Computed properties of HfRh6SiP3 (P-6)

The starting structure is a calculated one, made by putting other elements into a structure from the Materials Project or the Crystallography Open Database and relaxing it with the learned potential PET-OMat.

We optimised the atoms and lattice with plane-wave r2SCAN in our DFT code, keeping the symmetry. For comparison we relaxed it with the machine-learned potential PET-MAD-S 1.6 and the hybrid HSE06 (our DFT code).

Computing times, on virtual CPUs of a shared AMD EPYC server
Method | k-points | One run
r2SCAN (our DFT code) | 6×6×9 | 83 s on 1 CPU
r2SCAN (VASP) | 6×6×9 | not given
TASK (VASP) | 6×6×9 | not given
LAK (VASP) | 6×6×9 | not given
HSE06 (our DFT code) | 6×6×9 | 76 s on 8 CPUs
PET-MAD-S 1.6 | n/a | under 1 s on 1 CPU
One run is the wall time to compute the 11-atom cell from scratch, at fixed geometry with those k-points, plus any analysis of its bands, orbitals and charges, which differs between methods.

The formation energy's elemental references include orthorhombic P. HSE06 tends to make a metal's bands too wide and its moments too large, so a GGA is often nearer to measurement. The density of states is a broadened average over interpolated bands, and can be 20% or more from the value at the Fermi level itself. The k-mesh alone can make changes of about 3% in the density of states, so its trend here is hardly resolved.

The crystal is hexagonal (P-6). Its primitive cell in POSCAR format:
HfRh6SiP3
1.0
6.9713 0 0
-3.4857 6.0374 0
0 0 3.6823
Si P Rh Hf
1 3 6 1
Direct
0.3333 0.6667 0
0.8289 0.6329 0.5
0.3671 0.196 0.5
0.804 0.1711 0.5
0.9303 0.5091 0
0.4909 0.4212 0
0.5788 0.0697 0
0.2152 0.8305 0.5
0.1695 0.3848 0.5
0.6152 0.7848 0.5
0 0 0

At 0 K, PBEsol in our DFT code finds almost no stiffness against one strain.

Property | Method and value
Formation energy (eV/atom) | r2SCAN gives −0.921, PET-MAD-S 1.6 gives −0.930, HSE06 gives −1.094
Density of states within 0.4 eV of E_F (states/eV per atom) | r2SCAN gives 0.43, HSE06 gives 0.31